Relaxed structures: InAs

Shear strain was applied to InAs between [1-100] and [11-20]. The strain is the decrease of the right angle between them, in hundredths of a radian. Only the atoms relaxed in the strained cells.

InAs (P63mc), +0.75% shear strain between [1-100] and [11-20], relaxed in LDA (VASP):
{"group": "P2_1", "cell": {"a": 4.244, "b": 7.001, "c": 4.258, "beta": 119.68}, "sites": [["As", "2a", 0.3333, 0.6254, 0.6685], ["In", "2a", 0.3333, 0.9996, 0.6666]]}

InAs (P63mc), +1.5% shear strain between [1-100] and [11-20], relaxed in LDA (VASP):
{"group": "P2_1", "cell": {"a": 4.23, "b": 7.001, "c": 4.258, "beta": 119.35}, "sites": [["As", "2a", 0.3333, 0.6254, 0.6704], ["In", "2a", 0.3333, 0.9996, 0.6664]]}

InAs (P63mc), +2.25% shear strain between [1-100] and [11-20], relaxed in LDA (VASP):
{"group": "P2_1", "cell": {"a": 4.217, "b": 7.001, "c": 4.258, "beta": 119.03}, "sites": [["As", "2a", 0.333, 0.6254, 0.6727], ["In", "2a", 0.3335, 0.9996, 0.6656]]}
